Relaxed structures: Cd7S6Se

In Cd7S6Se, one S atom in 18 (site 2 of 6) was replaced by As or Te. All runs used one cell of 42 atoms, in which the atoms and the lattice relaxed.

As substituting for S (site 2 of 6) in Cd7S6Se (R3m), 1 in 18, relaxed in r2SCAN:
42
Lattice="6.272 -3.6212 0.001 6.2711 3.6196 0.0005 -2.0879 1.2054 24.048" pbc="T T T"
S 4.173 -2.409 0.789
S 2.091 1.196 0.788
S 6.281 1.211 0.789
Cd 4.18 -2.413 3.321
Cd 2.09 1.204 3.321
Cd 6.274 1.207 3.321
Se 2.092 -1.208 4.345
Se 6.273 -1.207 4.339
Se 4.181 2.412 4.338
Cd 2.094 -1.209 6.997
Cd 6.273 -1.205 6.992
Cd 4.179 2.411 6.991
S 0 0 7.814
S 4.183 -0.001 7.826
S 8.363 -0.003 7.827
Cd 0.001 0 10.36
Cd 4.183 -0.001 10.377
Cd 8.363 -0.002 10.377
S 4.186 -2.417 11.198
S 2.088 1.203 11.198
S 6.273 1.21 11.198
Cd 4.201 -2.425 13.748
Cd 2.073 1.195 13.748
Cd 6.273 1.227 13.748
S 2.112 -1.219 14.573
S 6.273 -1.186 14.572
S 4.162 2.401 14.571
Cd 2.106 -1.216 17.129
Cd 6.272 -1.194 17.127
Cd 4.169 2.406 17.127
S 4.183 0 18.007
S 8.363 -0.003 18.008
As 0.002 -0.001 18.051
Cd 0.004 -0.002 20.63
Cd 4.184 -0.002 20.583
Cd 8.365 -0.003 20.583
S 4.164 -2.404 21.457
S 2.114 1.217 21.458
S 6.274 1.181 21.458
Cd 4.173 -2.409 23.995
Cd 2.105 1.211 23.996
Cd 6.274 1.191 23.996

As substituting for S (site 2 of 6) in Cd7S6Se (R3m), 1 in 18, relaxed in PBEsol (doubtful: it relaxed to a cell whose proportions differ from the given one's by over 8%):
42
Lattice="6.2149 -3.5882 0.001 6.214 3.5866 0.0005 -2.0688 1.1944 23.8248" pbc="T T T"
S 4.135 -2.387 0.778
S 2.072 1.184 0.778
S 6.225 1.2 0.778
Cd 4.142 -2.392 3.285
Cd 2.072 1.192 3.285
Cd 6.217 1.196 3.285
Se 2.073 -1.197 4.307
Se 6.216 -1.197 4.3
Se 4.143 2.39 4.3
Cd 2.075 -1.198 6.936
Cd 6.215 -1.194 6.93
Cd 4.141 2.389 6.93
S 0 0 7.743
S 4.145 0 7.755
S 8.287 -0.003 7.755
Cd 0 0 10.267
Cd 4.144 -0.001 10.284
Cd 8.286 -0.002 10.284
S 4.147 -2.395 11.095
S 2.068 1.192 11.095
S 6.216 1.199 11.095
Cd 4.162 -2.403 13.623
Cd 2.053 1.184 13.623
Cd 6.215 1.217 13.624
S 2.092 -1.208 14.438
S 6.215 -1.174 14.437
S 4.124 2.379 14.437
Cd 2.089 -1.206 16.973
Cd 6.215 -1.181 16.971
Cd 4.129 2.383 16.971
S 4.145 0 17.839
S 8.287 -0.003 17.84
As 0.002 -0.001 17.883
Cd 0.004 -0.002 20.441
Cd 4.146 -0.002 20.387
Cd 8.289 -0.003 20.387
S 4.127 -2.383 21.255
S 2.095 1.205 21.256
S 6.218 1.17 21.257
Cd 4.134 -2.387 23.769
Cd 2.087 1.201 23.77
Cd 6.218 1.179 23.771

Te substituting for S (site 2 of 6) in Cd7S6Se (R3m), 1 in 18, relaxed in r2SCAN:
42
Lattice="6.3049 -3.6401 -0.0002 6.3049 3.6402 -0.0001 -2.1022 1.2137 24.0384" pbc="T T T"
S 4.189 -2.419 0.802
S 2.101 1.197 0.802
S 6.319 1.222 0.802
Cd 4.2 -2.425 3.343
Cd 2.101 1.209 3.343
Cd 6.308 1.216 3.343
Se 2.102 -1.214 4.343
Se 6.305 -1.212 4.332
Se 4.202 2.426 4.332
Cd 2.105 -1.215 6.995
Cd 6.305 -1.209 6.985
Cd 4.2 2.425 6.985
S -0.002 0.001 7.79
S 4.204 0.001 7.808
S 8.406 -0.001 7.807
Cd -0.001 0.001 10.334
Cd 4.204 0.001 10.358
Cd 8.406 -0.001 10.358
S 4.209 -2.43 11.162
S 2.095 1.209 11.163
S 6.305 1.221 11.163
Cd 4.222 -2.437 13.71
Cd 2.082 1.202 13.71
Cd 6.305 1.236 13.71
S 2.127 -1.228 14.525
S 6.305 -1.184 14.524
S 4.177 2.412 14.524
Cd 2.265 -1.308 17.067
Cd 6.305 -1.024 17.066
Cd 4.039 2.333 17.067
Te 0 0 18.01
S 4.203 0 18.03
S 8.406 0 18.03
Cd 4.203 0 20.596
Cd 8.406 0 20.596
Cd 0 0 20.797
S 4.171 -2.408 21.479
S 2.133 1.232 21.479
S 6.305 1.177 21.479
Cd 4.183 -2.415 24.027
Cd 2.121 1.225 24.028
Cd 6.304 1.191 24.028

Te substituting for S (site 2 of 6) in Cd7S6Se (R3m), 1 in 18, relaxed in PBEsol (doubtful: it relaxed to a cell whose proportions differ from the given one's by over 8%):
42
Lattice="6.2472 -3.6068 -0.0003 6.2473 3.6069 -0.0002 -2.0833 1.2028 23.8221" pbc="T T T"
S 4.151 -2.397 0.792
S 2.082 1.186 0.792
S 6.261 1.211 0.792
Cd 4.162 -2.403 3.308
Cd 2.082 1.198 3.308
Cd 6.251 1.205 3.308
Se 2.083 -1.203 4.306
Se 6.247 -1.201 4.295
Se 4.164 2.404 4.295
Cd 2.085 -1.204 6.935
Cd 6.247 -1.198 6.925
Cd 4.161 2.403 6.926
S -0.002 0.001 7.722
S 4.166 0.001 7.739
S 8.329 -0.001 7.739
Cd -0.001 0.001 10.243
Cd 4.165 0.001 10.266
Cd 8.329 -0.001 10.266
S 4.17 -2.407 11.064
S 2.076 1.198 11.064
S 6.247 1.21 11.064
Cd 4.182 -2.415 13.589
Cd 2.064 1.192 13.589
Cd 6.247 1.223 13.589
S 2.106 -1.216 14.395
S 6.247 -1.174 14.394
S 4.14 2.391 14.395
Cd 2.244 -1.296 16.913
Cd 6.247 -1.015 16.912
Cd 4.002 2.311 16.912
Te -0.001 0 17.847
S 4.164 0 17.869
S 8.329 0 17.868
Cd 4.164 0.001 20.41
Cd 8.329 0 20.41
Cd -0.001 0 20.608
S 4.133 -2.386 21.283
S 2.113 1.221 21.283
S 6.246 1.167 21.283
Cd 4.145 -2.393 23.809
Cd 2.101 1.214 23.809
Cd 6.246 1.181 23.809
